Relaxed structures: LaNi3PtGa6

In LaNi3PtGa6, every Ga atom was replaced by Al or In. Each began in the structure of LaNi3PtGa6, and the atoms and the lattice relaxed within its symmetry.

LaNi3PtGa6 (Amm2), relaxed in r2SCAN+rVV10:
{"group": "Amm2", "cell": {"a": 3.975, "b": 7.017, "c": 12.134}, "sites": [["Ga", "2a", 0, 0, 0.4657], ["Ga", "2b", 0.5, 0, 0.7985], ["Ga", "4d", 0, 0.2121, 0.2735], ["Ga", "4e", 0.5, 0.1905, 0.5962], ["La", "2a", 0, 0, 0.9988], ["Ni", "2a", 0, 0, 0.666], ["Ni", "4e", 0.5, 0.1837, 0.3957], ["Pt", "2b", 0.5, 0, 0.207]]}

LaNi3PtAl6 (Amm2), relaxed in PBEsol:
{"group": "Amm2", "cell": {"a": 3.961, "b": 7.006, "c": 12.168}, "sites": [["Al", "2a", 0, 0, 0.5317], ["Al", "2b", 0.5, 0, 0.2034], ["Al", "4d", 0, 0.2098, 0.7289], ["Al", "4e", 0.5, 0.1907, 0.402], ["La", "2a", 0, 0, 0.0026], ["Ni", "2a", 0, 0, 0.3333], ["Ni", "4e", 0.5, 0.1849, 0.6035], ["Pt", "2b", 0.5, 0, 0.7936]]}

LaNi3PtAl6 (Amm2), relaxed in r2SCAN+rVV10:
{"group": "Amm2", "cell": {"a": 3.97, "b": 7.007, "c": 12.177}, "sites": [["Al", "2a", 0, 0, 0.5314], ["Al", "2b", 0.5, 0, 0.2048], ["Al", "4d", 0, 0.209, 0.7289], ["Al", "4e", 0.5, 0.1892, 0.4014], ["La", "2a", 0, 0, 0.0032], ["Ni", "2a", 0, 0, 0.3329], ["Ni", "4e", 0.5, 0.1843, 0.6033], ["Pt", "2b", 0.5, 0, 0.7938]]}

LaNi3PtAl6 (Amm2), relaxed in HSE06:
{"group": "Amm2", "cell": {"a": 3.978, "b": 7.032, "c": 12.19}, "sites": [["Al", "2a", 0, 0, 0.5318], ["Al", "2b", 0.5, 0, 0.2041], ["Al", "4d", 0, 0.2087, 0.7291], ["Al", "4e", 0.5, 0.1899, 0.4016], ["La", "2a", 0, 0, 0.0021], ["Ni", "2a", 0, 0, 0.3328], ["Ni", "4e", 0.5, 0.1841, 0.6036], ["Pt", "2b", 0.5, 0, 0.7938]]}

LaNi3PtIn6 (Amm2), relaxed in PBEsol:
{"group": "Amm2", "cell": {"a": 4.29, "b": 7.584, "c": 12.819}, "sites": [["In", "2a", 0, 0, 0.4648], ["In", "2b", 0.5, 0, 0.8096], ["In", "4d", 0, 0.2106, 0.2701], ["In", "4e", 0.5, 0.1987, 0.5942], ["La", "2a", 0, 0, 0.0069], ["Ni", "2a", 0, 0, 0.6661], ["Ni", "4e", 0.5, 0.1745, 0.3911], ["Pt", "2b", 0.5, 0, 0.2085]]}

LaNi3PtIn6 (Amm2), relaxed in r2SCAN+rVV10:
{"group": "Amm2", "cell": {"a": 4.303, "b": 7.587, "c": 12.863}, "sites": [["In", "2a", 0, 0, 0.4652], ["In", "2b", 0.5, 0, 0.8081], ["In", "4d", 0, 0.2102, 0.2703], ["In", "4e", 0.5, 0.1982, 0.5946], ["La", "2a", 0, 0, 0.0056], ["Ni", "2a", 0, 0, 0.6664], ["Ni", "4e", 0.5, 0.174, 0.3914], ["Pt", "2b", 0.5, 0, 0.2088]]}

LaNi3PtIn6 (Amm2), relaxed in HSE06:
{"group": "Amm2", "cell": {"a": 4.317, "b": 7.642, "c": 12.893}, "sites": [["In", "2a", 0, 0, 0.465], ["In", "2b", 0.5, 0, 0.8081], ["In", "4d", 0, 0.2088, 0.27], ["In", "4e", 0.5, 0.1983, 0.5949], ["La", "2a", 0, 0, 0.0062], ["Ni", "2a", 0, 0, 0.6668], ["Ni", "4e", 0.5, 0.1748, 0.3915], ["Pt", "2b", 0.5, 0, 0.208]]}

LaNi3PtAl6 (Amm2), held on the lattice of LaNi3PtGa6, relaxed in r2SCAN:
{"group": "Amm2", "cell": {"a": 3.989, "b": 7.047, "c": 12.176}, "sites": [["Al", "2a", 0, 0, 0.4684], ["Al", "2b", 0.5, 0, 0.7952], ["Al", "4d", 0, 0.2087, 0.2708], ["Al", "4e", 0.5, 0.1889, 0.5989], ["La", "2a", 0, 0, 0.997], ["Ni", "2a", 0, 0, 0.6674], ["Ni", "4e", 0.5, 0.1841, 0.3966], ["Pt", "2b", 0.5, 0, 0.2061]]}

LaNi3PtAl6 (Amm2), held on the lattice of LaNi3PtGa6, relaxed in PBEsol:
{"group": "Amm2", "cell": {"a": 3.963, "b": 7.018, "c": 12.13}, "sites": [["Al", "2a", 0, 0, 0.4681], ["Al", "2b", 0.5, 0, 0.7968], ["Al", "4d", 0, 0.2099, 0.271], ["Al", "4e", 0.5, 0.1905, 0.5981], ["La", "2a", 0, 0, 0.9977], ["Ni", "2a", 0, 0, 0.6669], ["Ni", "4e", 0.5, 0.1849, 0.3964], ["Pt", "2b", 0.5, 0, 0.2063]]}

LaNi3PtAl6 (Amm2), held on the lattice of LaNi3PtGa6, relaxed in r2SCAN+rVV10:
{"group": "Amm2", "cell": {"a": 3.975, "b": 7.017, "c": 12.134}, "sites": [["Al", "2a", 0, 0, 0.4683], ["Al", "2b", 0.5, 0, 0.7955], ["Al", "4d", 0, 0.209, 0.2709], ["Al", "4e", 0.5, 0.189, 0.5987], ["La", "2a", 0, 0, 0.9971], ["Ni", "2a", 0, 0, 0.6673], ["Ni", "4e", 0.5, 0.1842, 0.3966], ["Pt", "2b", 0.5, 0, 0.2061]]}

LaNi3PtAl6 (Amm2), held on the lattice of LaNi3PtGa6, relaxed in HSE06:
{"group": "Amm2", "cell": {"a": 3.997, "b": 7.067, "c": 12.17}, "sites": [["Al", "2a", 0, 0, 0.468], ["Al", "2b", 0.5, 0, 0.7961], ["Al", "4d", 0, 0.2084, 0.2706], ["Al", "4e", 0.5, 0.1898, 0.5986], ["La", "2a", 0, 0, 0.9984], ["Ni", "2a", 0, 0, 0.6674], ["Ni", "4e", 0.5, 0.1837, 0.3962], ["Pt", "2b", 0.5, 0, 0.206]]}
